Relaxed structures: CaC2

Hydrostatic pressure was applied to CaC2. The atoms and the lattice relaxed at each pressure.

CaC2 (I4/mmm), relaxed in PBEsol (VASP):
{"group": "I4/mmm", "cell": {"a": 3.825, "c": 6.346}, "sites": [["C", "4e", 0, 0, 0.4006], ["Ca", "2a", 0, 0, 0]]}

CaC2 (I4/mmm), relaxed in SCAN (GPAW):
{"group": "I4/mmm", "cell": {"a": 3.859, "c": 6.386}, "sites": [["C", "4e", 0, 0, 0.402], ["Ca", "2a", 0, 0, 0]]}

CaC2 (I4/mmm), at 5 GPa, relaxed in PBEsol (VASP):
{"group": "I4/mmm", "cell": {"a": 3.715, "c": 6.257}, "sites": [["C", "4e", 0, 0, 0.3994], ["Ca", "2a", 0, 0, 0]]}

CaC2 (I4/mmm), at 5 GPa, relaxed in PBE (GPAW):
{"group": "I4/mmm", "cell": {"a": 3.764, "c": 6.301}, "sites": [["C", "4e", 0, 0, 0.4002], ["Ca", "2a", 0, 0, 0]]}

CaC2 (I4/mmm), at 5 GPa, relaxed in SCAN (GPAW):
{"group": "I4/mmm", "cell": {"a": 3.75, "c": 6.298}, "sites": [["C", "4e", 0, 0, 0.4009], ["Ca", "2a", 0, 0, 0]]}

CaC2 (I4/mmm), at 10 GPa, relaxed in PBEsol (VASP):
{"group": "I4/mmm", "cell": {"a": 3.633, "c": 6.182}, "sites": [["C", "4e", 0, 0, 0.3984], ["Ca", "2a", 0, 0, 0]]}

CaC2 (I4/mmm), at 10 GPa, relaxed in PBE (GPAW):
{"group": "I4/mmm", "cell": {"a": 3.677, "c": 6.225}, "sites": [["C", "4e", 0, 0, 0.3992], ["Ca", "2a", 0, 0, 0]]}

CaC2 (I4/mmm), at 10 GPa, relaxed in SCAN (GPAW):
{"group": "I4/mmm", "cell": {"a": 3.67, "c": 6.227}, "sites": [["C", "4e", 0, 0, 0.4], ["Ca", "2a", 0, 0, 0]]}

CaC2 (I4/mmm), at 15 GPa, relaxed in PBEsol (VASP):
{"group": "I4/mmm", "cell": {"a": 3.569, "c": 6.117}, "sites": [["C", "4e", 0, 0, 0.3975], ["Ca", "2a", 0, 0, 0]]}

CaC2 (I4/mmm), at 15 GPa, relaxed in PBE (GPAW):
{"group": "I4/mmm", "cell": {"a": 3.608, "c": 6.158}, "sites": [["C", "4e", 0, 0, 0.3983], ["Ca", "2a", 0, 0, 0]]}

CaC2 (I4/mmm), at 15 GPa, relaxed in SCAN (GPAW):
{"group": "I4/mmm", "cell": {"a": 3.606, "c": 6.164}, "sites": [["C", "4e", 0, 0, 0.3992], ["Ca", "2a", 0, 0, 0]]}
